Cubic Y6AlSnC2 from first principles

Y6AlSnC2 was modelled from Y3SnC (Pm-3m) by replacing 50% of the Sn by Ge in an ordered pattern, then replacing Ge by Al.

Method
The DFT code relaxed the cell in r2SCAN, with the DFT code's soft PAW datasets, plane waves to 500 eV, Gaussian smearing of 0.1 eV. A copy was also relaxed with the hybrid HSE06 and PBEsol.

Computing times, on virtual CPUs of a shared AMD EPYC server
Method | k-points | One run
r2SCAN | 6×6×6 | 27 s on 1 CPU
PBEsol | 6×6×6 | 22 s on 1 CPU
r2SCAN+SOC | 6×6×6 | 51 s on 1 CPU
HSE06 | 6×6×6 | 26 s on 8 CPUs
One run is the wall time to compute the 10-atom cell from scratch, at fixed geometry with those k-points, plus any analysis of its bands, orbitals and charges, which differs between methods.

The formation energy's elemental references include diamond-cubic C. HSE06 tends to make a metal's bands too wide and its moments too large, so a GGA is often nearer to measurement. The density of states is a broadened average over interpolated bands, and can be 20% or more from the value at the Fermi level itself.

Structure
The crystal is cubic (Fm-3m). Its primitive cell in extended XYZ format, in Å:
10
Lattice="4.8844 0 4.8844 0 4.8844 4.8844 0 -4.8844 4.8844" pbc="T T T"
C 2.442 -2.442 7.327
C 2.442 2.442 7.327
Y 0 2.442 2.442
Y 0 -2.442 2.442
Y 2.442 0 2.442
Y 2.442 0 7.327
Y 2.442 -2.442 4.884
Y 2.442 2.442 4.884
Al 0 0 0
Sn 0 0 4.884

Properties
Formation energy (eV/atom): r2SCAN gives −0.722, HSE06 gives −0.700, PBEsol gives −0.612
Volume per atom (Å³): r2SCAN gives 23.31, HSE06 gives 23.18, PBEsol gives 22.60
Bulk modulus (GPa): HSE06 gives 87, PBEsol gives 87
Density of states at E_F (states/eV per atom): r2SCAN gives 0.28, HSE06 gives 0.25, PBEsol gives 0.30
Shear modulus (GPa): HSE06 gives 73, PBEsol gives 69
Debye temperature from elasticity (K): HSE06 gives 437, PBEsol gives 425

It has no band gap in r2SCAN, and the states at the Fermi level are mainly Y d. It has none in HSE06 either.

Stability
At 0 K, r2SCAN finds no imaginary vibration at the zone centre.